Relaxed structures: Zr2Ni2In

Films of Zr2Ni2In with (100) faces were cut to different thicknesses. Each has the bulk's composition, and bare surfaces. Indices refer to the conventional cell of the ordered crystal (P4/mbm). The in-plane lattice was held at the bulk's, and all atoms relaxed.

Zr2Ni2In (P4/mbm), relaxed in PBE (VASP):
{"group": "P4/mbm", "cell": {"a": 7.222, "c": 3.343}, "sites": [["In", "2a", 0, 0, 0], ["Ni", "4g", 0.1248, 0.6248, 0], ["Zr", "4h", 0.1677, 0.3323, 0.5]]}

The (100) surface of Zr2Ni2In (P4/mbm), 3.6 Å film, relaxed in PBE (VASP):
5
Lattice="7.222 0 0 0 3.3426 0 0 0 15.4226" pbc="T T F"
Zr 1.142 1.671 6.725
Ni 6.231 0 6.826
In 3.611 0 7.711
Ni 0.991 0 8.596
Zr 6.08 1.671 8.698

The (100) surface of Zr2Ni2In (P4/mbm), 7.2 Å film, relaxed in PBE (VASP):
10
Lattice="7.222 0 0 0 3.3426 0 0 0 19.0337" pbc="T T F"
Zr 1.154 1.671 6.719
Ni 6.332 0 6.897
In 3.67 0 7.545
Ni 0.906 0 8.624
Zr 5.993 1.671 8.977
Zr 2.382 1.671 10.057
Ni 4.517 0 10.41
In 0.059 0 11.488
Ni 2.721 0 12.137
Zr 4.765 1.671 12.315

The (100) surface of Zr2Ni2In (P4/mbm), 10.8 Å film, relaxed in PBE (VASP):
15
Lattice="7.222 0 0 0 3.3426 0 0 0 22.6447" pbc="T T F"
Zr 1.14 1.671 6.718
Ni 6.319 0 6.902
In 3.658 0 7.578
Ni 0.914 0 8.608
Zr 5.985 1.671 8.962
Zr 2.412 1.671 10.101
Ni 4.506 0 10.429
In 0 0 11.322
Ni 2.716 0 12.215
Zr 4.81 1.671 12.544
Zr 1.237 1.671 13.683
Ni 6.308 0 14.037
In 3.564 0 15.067
Ni 0.903 0 15.743
Zr 6.082 1.671 15.927
